Ti3Ni3PtAs4 (Cm)

This crystal was derived from Ti3Pt4Bi4 (I-42m) by replacing 75% of the Pt by Ni in an ordered pattern, then replacing Bi by As.

How was it computed?
The geometry is from r2SCAN (VASP, 450 eV cutoff) under symmetry constraints. Single-point runs followed with G0W0@r2SCAN (VASP). Values from PBEsol (VASP) follow a separate relaxation.

Computing times, on virtual CPUs of a shared Intel Xeon server
Method | k-points | One run
r2SCAN (VASP) | 5×5×5 | 4.5 min on 8 CPUs
PBEsol (VASP) | 5×5×5 | 3.1 min on 2 CPUs
mBJ (VASP) | 5×5×5 | 18 min on 2 CPUs
HSE06 (VASP) | 3×3×3 | 13 min on 16 CPUs
G0W0@r2SCAN (VASP) | 2×2×2 | 6.4 min on 12 CPUs
evGW0@r2SCAN (VASP) | 2×2×2 | 8.9 min on 16 CPUs
One run is the wall time to compute the 11-atom cell from scratch, at fixed geometry with those k-points, plus any analysis of its bands, orbitals and charges, which differs between methods.

The G0W0@r2SCAN gap is rough, as its basis and k-mesh aren't fully converged. The properties listed below are for a state with no moment on Ni. Spin-orbit coupling is left out of the properties listed below, though the crystal holds Pt.

Where are the atoms?
data_Ti3Ni3PtAs4
_symmetry_space_group_name_H-M 'Cm'
_symmetry_Int_Tables_number 8
_cell_length_a 8.016
_cell_length_b 8.056
_cell_length_c 6.849
_cell_angle_alpha 90
_cell_angle_beta 125.12
_cell_angle_gamma 90
loop_
_atom_site_label
_atom_site_fract_x
_atom_site_fract_y
_atom_site_fract_z
Ti1 0.0104 0 0.0104
Ti2 0.4943 0.2568 0.4938
Ni1 0.1135 0 0.7452
Ni2 0.1281 0.2446 0.2567
Pt1 0.6291 0 0.7467
As1 0.2565 0.2389 0.0078
As2 0.7453 0 0.4744
As3 0.244 0 0.5065

What does the calculation predict?
Property | Method and value
Band gap (eV) | r2SCAN gives 0.72, G0W0@r2SCAN gives 0.88, PBEsol gives 0.66
Formation energy (eV/atom) | r2SCAN gives −0.776, PBEsol gives −0.702
Volume per atom (Å³) | r2SCAN gives 16.44, PBEsol gives 16.18
Harmonic-mean electron mass (m_e) | r2SCAN gives 1.313, PBEsol gives 1.395

In r2SCAN the gap is indirect; the valence edge is mainly Ti d and Ni d; the conduction edge is mainly Ni d and Ti d. The self-consistent evGW0@r2SCAN in the program VASP gives a band gap of 0.90 eV. The machine-learned potential SevenNet-0 has no result, as it relaxes the crystal to another structure.